Relaxed structures: InCu7O4

Biaxial strain was applied to InCu7O4 in the (001) plane. Positive strain is tensile. Indices refer to the conventional cell of the ordered crystal (C2/m). The atoms and the rest of the lattice relaxed, so that the only stress is the imposed one.

InCu7O4 (C2/m), +0.75% biaxial strain in the (001) plane, relaxed in PBEsol:
{"group": "C2/m", "cell": {"a": 6.33, "b": 5.956, "c": 9.015, "beta": 100.9}, "sites": [["Cu", "2b", 0, 0.5, 0], ["Cu", "2c", 0, 0, 0.5], ["Cu", "2d", 0, 0.5, 0.5], ["Cu", "8j", 0.2154, 0.2558, 0.2785], ["In", "2a", 0, 0, 0], ["O", "4i", 0.2212, 0, 0.3928], ["O", "4i", 0.2234, 0.5, 0.1593]]}

InCu7O4 (C2/m), +1.5% biaxial strain in the (001) plane, relaxed in PBEsol:
{"group": "C2/m", "cell": {"a": 6.377, "b": 6.0, "c": 8.899, "beta": 100.67}, "sites": [["Cu", "2b", 0, 0.5, 0], ["Cu", "2c", 0, 0, 0.5], ["Cu", "2d", 0, 0.5, 0.5], ["Cu", "8j", 0.2159, 0.2554, 0.2786], ["In", "2a", 0, 0, 0], ["O", "4i", 0.2225, 0, 0.3934], ["O", "4i", 0.223, 0.5, 0.1596]]}

InCu7O4 (C2/m), +2.25% biaxial strain in the (001) plane, relaxed in PBEsol:
{"group": "C2/m", "cell": {"a": 6.424, "b": 6.045, "c": 8.782, "beta": 100.5}, "sites": [["Cu", "2b", 0, 0.5, 0], ["Cu", "2c", 0, 0, 0.5], ["Cu", "2d", 0, 0.5, 0.5], ["Cu", "8j", 0.2162, 0.2549, 0.2787], ["In", "2a", 0, 0, 0], ["O", "4i", 0.2227, 0.5, 0.1601], ["O", "4i", 0.2236, 0, 0.3938]]}

InCu7O4 (C2/m), +2.25% biaxial strain in the (001) plane, other dimensions held, relaxed in PBEsol:
{"group": "C2/m", "cell": {"a": 6.424, "b": 6.045, "c": 9.138, "beta": 101.21}, "sites": [["Cu", "2b", 0, 0.5, 0], ["Cu", "2c", 0, 0, 0.5], ["Cu", "2d", 0, 0.5, 0.5], ["Cu", "8j", 0.2116, 0.2561, 0.281], ["In", "2a", 0, 0, 0], ["O", "4i", 0.2143, 0.5, 0.1632], ["O", "4i", 0.2211, 0, 0.3937]]}
